Cu3Pd3Au6In4 (Fmmm)

This crystal was derived from Pd3Au3In2 (Pmmm) by replacing 50% of the Pd by Cu in an ordered pattern.

r2SCAN: meta-GGA DFT (VASP), gave the structure
PBEsol: plane-wave DFT (VASP), relaxed for itself
PET-OMAD-S: machine-learned potential, relaxed for itself

Computing times, on virtual CPUs of a shared Intel Xeon server
Method | k-points | One run
r2SCAN (VASP) | 5×5×5 | not given
r2SCAN (GPAW) | 5×5×5 | 42 min on 8 CPUs
PBEsol (VASP) | 5×5×5 | not given
PET-OMAD-S | n/a | under 1 s on 1 CPU
One run is the wall time to compute the 16-atom cell from scratch, at fixed geometry with those k-points, plus any analysis of its bands, orbitals and charges, which differs between methods.

The density of states is a broadened average over interpolated bands, and can be 20% or more from the value at the Fermi level itself.

Orthorhombic, Fmmm (No. 69), with a = 7.755 Å, b = 8.399 Å, c = 16.413 Å
Pd 8i (0, 0, 0.2504), 4b (0, 0, 1/2)
Cu 4a (0, 0, 0), 8f (1/4, 1/4, 1/4)
In 16n (0.252, 0, 0.1275)
Au 8e (1/4, 1/4, 0), 16m (0, 0.246, 0.1315)

Property | Method and value
Formation energy (eV/atom) | r2SCAN gives −0.241, PBEsol gives −0.230, PET-OMAD-S gives −0.225
Volume per atom (Å³) | r2SCAN gives 16.70, PBEsol gives 16.28, PET-OMAD-S gives 16.22
Bulk modulus (GPa) | PET-OMAD-S gives 140
Density of states within 0.4 eV of E_F (states/eV per atom) | r2SCAN gives 0.33, PBEsol gives 0.36

It has no band gap in r2SCAN. With 7×7×7 k-points in place of 5×5×5, r2SCAN gives a density of states within 0.4 eV of E_F of 0.36 states/eV per atom.

At 0 K, PET-OMAD-S finds no imaginary vibration in a supercell of 64 atoms.